RbK2CrF6 (Fm-3m)

The starting structure is Materials Project mp-1111217.

Method
VASP relaxed the atoms and the lattice in PBE+U, with PBE PAW potentials (F, K_sv, Cr_pv, Rb_sv), a 520 eV cutoff, Gaussian smearing of 0.05 eV, U = 3.7 eV on Cr d and 4×4×4 k-points along the computed cell's own vectors. r2SCAN was run once at that geometry, with no U, from the same starting spins. Its potential for Cr has the 3p shell in the core. The spins are collinear and spin–orbit coupling is left out, so no moment has an orbital part. An atom's moment is the part within a sphere round it, so the atoms' moments needn't add up to the cell's. In a test, such moments on V to Ni lay typically 0.2 to 0.4 μB from measured ordered moments. In a test, a search of spin orders like the one below ended with antiparallel spins for three in four known antiferromagnets, and with parallel ones for seven in eight ferromagnets.

Computing times, on virtual CPUs of a shared server
Method | k-points | Work | Runs | Total CPU time
PBE+U (VASP) | 4×4×4 | 1 cell of 10 atoms, relaxed | 6 | 2.1 h
r2SCAN (VASP) | 4×4×4 | 1 cell of 10 atoms, fixed geometry | 1 | 8 min
A total includes any relaxation, mostly from another method's geometry, and further runs for band edges, spin states, other properties or references, whose cells and meshes can differ.

A machine-learned potential finds that the relaxed structure, once disturbed, distorts and gains about 56 meV per atom or more. The PBE+U formation energy is against the pure elements, each relaxed by the same method but with no U on Cr. It includes the fitted corrections of Wang et al. (2021) that the Materials Project uses: −0.462 eV for each F and −1.999 eV for each Cr. In a test on known compounds, such values lay typically 0.05 eV per atom from measured enthalpies, and over 0.18 in one case of ten. It doesn't show whether the crystal is stable against other compounds.

Structure
The crystal is cubic (Fm-3m). Its 10-atom cell in extended XYZ format, in Å:
10
Lattice="0 4.5672 4.5672 4.5672 0 4.5672 4.5672 4.5672 0" pbc="T T T"
F 1.947 4.567 4.567
F 4.567 4.567 1.947
F 7.187 4.567 4.567
F 4.567 1.947 4.567
F 4.567 7.187 4.567
F 4.567 4.567 7.187
K 6.851 6.851 6.851
K 2.284 2.284 2.284
Cr 0 0 0
Rb 4.567 4.567 4.567

Spin moments in μB, in the same order of atoms:
PBE+U: 0.00 0.00 0.00 0.00 0.00 0.00 0.00 0.00 2.91 0.00
r2SCAN: 0.01 0.01 0.01 0.01 0.01 0.01 0.00 0.00 2.87 0.00

Results
Property | Method and value
Net spin moment of the 10-atom cell | PBE+U gives 3.00 μB, r2SCAN gives 3.00 μB
Formation energy | PBE+U gives −3.059 eV/atom
Volume | PBE+U gives 19.05 Å³ per atom

In PBE+U the state given has parallel spins, and a gap at the computed k-points. Its spins started with sizes of 4 μB on Cr. The crystal was first relaxed from a start with parallel spins, and two other patterns of signs were then tried at that geometry. The first state is the one given. The nearest other had antiparallel spins that cancel, and lay within 1 meV per atom of Cr of it, above or below. So small a difference leaves the true order open. The relaxation kept the symmetry of the atoms and their starting spins. Any distortions of under 0.02 Å were then averaged out.